Relaxed structures: Fe11Si5

In Fe11Si5, one Si atom in 10 (site 3 of 3) was replaced by Ru or Ir. All runs used one cell of 32 atoms, in which the atoms and the lattice relaxed.

Ru substituting for Si (site 3 of 3) in Fe11Si5 (Pm-3m), 1 in 10, spin-polarized, relaxed in PBEsol:
{"group": "I4/mmm", "cell": {"a": 7.839, "c": 11.021}, "sites": [["Fe", "4d", 0, 0.5, 0.25], ["Fe", "8h", 0.2495, 0.2495, 0], ["Fe", "16n", 0, 0.2457, 0.1262], ["Fe", "16n", 0, 0.2541, 0.3724], ["Ru", "2b", 0, 0, 0.5], ["Si", "2a", 0, 0, 0], ["Si", "4c", 0, 0.5, 0], ["Si", "4e", 0, 0, 0.2534], ["Si", "8f", 0.25, 0.25, 0.25]]}

Ru substituting for Si (site 3 of 3) in Fe11Si5 (Pm-3m), 1 in 10, spin-polarized, relaxed in r2SCAN (doubtful):
{"group": "I4/mmm", "cell": {"a": 8.325, "c": 10.573}, "sites": [["Fe", "4d", 0, 0.5, 0.25], ["Fe", "8h", 0.2455, 0.2455, 0], ["Fe", "16n", 0, 0.2429, 0.1316], ["Fe", "16n", 0, 0.2561, 0.3726], ["Ru", "2b", 0, 0, 0.5], ["Si", "2a", 0, 0, 0], ["Si", "4c", 0, 0.5, 0], ["Si", "4e", 0, 0, 0.2599], ["Si", "8f", 0.25, 0.25, 0.25]]}

Ir substituting for Si (site 3 of 3) in Fe11Si5 (Pm-3m), 1 in 10, spin-polarized, relaxed in PBEsol:
{"group": "I4/mmm", "cell": {"a": 7.788, "c": 11.159}, "sites": [["Fe", "4d", 0, 0.5, 0.25], ["Fe", "8h", 0.245, 0.245, 0], ["Fe", "16n", 0, 0.2463, 0.3758], ["Fe", "16n", 0, 0.2546, 0.1316], ["Ir", "2a", 0, 0, 0], ["Si", "2b", 0, 0, 0.5], ["Si", "4c", 0, 0.5, 0], ["Si", "4e", 0, 0, 0.2492], ["Si", "8f", 0.25, 0.25, 0.25]]}

Ir substituting for Si (site 3 of 3) in Fe11Si5 (Pm-3m), 1 in 10, spin-polarized, relaxed in r2SCAN (doubtful):
{"group": "I4/mmm", "cell": {"a": 8.339, "c": 10.569}, "sites": [["Fe", "4d", 0, 0.5, 0.25], ["Fe", "8h", 0.2455, 0.2455, 0], ["Fe", "16n", 0, 0.2429, 0.1317], ["Fe", "16n", 0, 0.257, 0.3721], ["Ir", "2b", 0, 0, 0.5], ["Si", "2a", 0, 0, 0], ["Si", "4c", 0, 0.5, 0], ["Si", "4e", 0, 0, 0.259], ["Si", "8f", 0.25, 0.25, 0.25]]}
